Relaxed structures: MnAlGe

Films of MnAlGe with (100) faces were cut to different thicknesses. Each has the bulk's composition, and bare surfaces. The in-plane lattice was held at the bulk's, and all atoms relaxed.

MnAlGe (P4/nmm), spin-polarized, relaxed in PBEsol (GPAW):
{"group": "P4/nmm", "origin": 2, "cell": {"a": 3.86, "c": 5.826}, "sites": [["Al", "2c", 0.25, 0.25, 0.7072], ["Ge", "2c", 0.25, 0.25, 0.2738], ["Mn", "2a", 0.25, 0.75, 0]]}

The (100) surface of MnAlGe (P4/nmm), 3.8 Å film, spin-polarized, relaxed in PBEsol (GPAW):
6
Lattice="3.8602 0 0 0 5.8254 0 0 0 14.9235" pbc="T T F"
Ge 0 1.417 6.136
Mn 1.93 5.737 6.575
Al 0 3.886 6.881
Al 1.93 1.939 8.042
Mn 0 0.088 8.348
Ge 1.93 4.409 8.788

The (100) surface of MnAlGe (P4/nmm), 5.8 Å film, spin-polarized, relaxed in PBEsol (GPAW):
9
Lattice="3.8602 0 0 0 5.8254 0 0 0 16.8471" pbc="T T F"
Ge 0 1.512 6.342
Al 0 4.117 6.429
Mn 1.93 0.046 6.63
Mn 0 0.018 8.424
Al 1.93 1.775 8.424
Ge 1.93 4.218 8.424
Mn 1.93 0.046 10.217
Al 0 4.117 10.418
Ge 0 1.512 10.506

The (100) surface of MnAlGe (P4/nmm), 7.7 Å film, spin-polarized, relaxed in PBEsol (GPAW):
12
Lattice="3.8602 0 0 0 5.8254 0 0 0 18.7706" pbc="T T F"
Ge 0 1.45 6.338
Al 0 4.066 6.445
Mn 1.93 5.802 6.593
Al 1.93 1.731 8.343
Ge 1.93 4.193 8.428
Mn 0 5.808 8.491
Mn 1.93 0.017 10.28
Ge 0 1.632 10.343
Al 0 4.094 10.427
Mn 0 0.024 12.178
Al 1.93 1.759 12.325
Ge 1.93 4.375 12.433

The (100) surface of MnAlGe (P4/nmm), 9.6 Å film, spin-polarized, relaxed in PBEsol (GPAW):
15
Lattice="3.8602 0 0 0 5.8254 0 0 0 20.6941" pbc="T T F"
Ge 0 1.487 6.337
Al 0 4.113 6.408
Mn 1.93 0.017 6.584
Al 1.93 1.751 8.358
Ge 1.93 4.229 8.408
Mn 0 0.015 8.491
Mn 1.93 0.034 10.347
Ge 0 1.636 10.347
Al 0 4.117 10.347
Mn 0 0.015 12.203
Al 1.93 1.751 12.336
Ge 1.93 4.229 12.287
Mn 1.93 0.017 14.11
Al 0 4.113 14.286
Ge 0 1.487 14.357
